Relaxed structures: PdCoO2

In PdCoO2, every Pd atom was replaced by Ni or Pt. Each began in the structure of PdCoO2, and the atoms and the lattice relaxed within its symmetry.

NiCoO2 (R-3m), held on the lattice of PdCoO2, spin-polarized, relaxed in PBEsol (VASP):
{"group": "R-3m", "cell": {"a": 2.813, "c": 17.633}, "sites": [["Co", "3b", 0, 0, 0.5], ["Ni", "3a", 0, 0, 0], ["O", "6c", 0, 0, 0.1079]]}
